W2MoTi3Si3 (I4mm)

This crystal was built from W2MoGe3Si3 (I4mm; itself made from WSi2 by substitution) by replacing Ge by Ti.

r2SCAN: meta-GGA DFT (VASP), gave the structure
PBEsol: plane-wave DFT (Quantum ESPRESSO), relaxed for itself
PET-MAD-S 1.6: machine-learned potential, relaxed for itself

Computing times, on virtual CPUs of a shared Intel Xeon server
Method | k-points | One run
r2SCAN (VASP) | 9×9×9 | not given
PBEsol (Quantum ESPRESSO) | 9×9×9 | 8.6 min on 8 CPUs
MS2 (VASP) | 9×9×9 | not given
PET-MAD-S 1.6 | n/a | under 1 s on 1 CPU
One run is the wall time to compute the 9-atom cell from scratch, at fixed geometry with those k-points, plus any analysis of its bands, orbitals and charges, which differs between methods.

The density of states is a broadened average over interpolated bands, and can be 20% or more from the value at the Fermi level itself.

The crystal is tetragonal (I4mm). Its primitive cell in POSCAR format:
W2MoTi3Si3
1.0
-3.2415 0 0
0 -3.2415 0
-1.6207 1.6207 12.8157
Si Ti Mo W
3 3 1 2
Direct
0.7734 0.2266 0.4532
0.2208 0.7792 0.5584
0.1177 0.8823 0.7646
0.8794 0.1206 0.2413
0.5622 0.4378 0.8755
0.449 0.551 0.1019
0.3208 0.6792 0.3584
0.007 0.993 0.9859
0.6696 0.3304 0.6608

At 0 K, PET-MAD-S 1.6 finds no imaginary vibration in a supercell of 36 atoms.

Property | r2SCAN | PBEsol | PET-MAD-S 1.6
Formation energy (eV/atom) | −0.219 | −0.292 | −0.230
Volume per atom (Å³) | 14.96 | 14.64 | 14.98
Bulk modulus (GPa) | n/a | n/a | 160
Density of states at E_F (states/eV per atom) | 0.77 | 0.81 | n/a

It has no band gap in r2SCAN, and the states at the Fermi level are mainly Ti d and W d.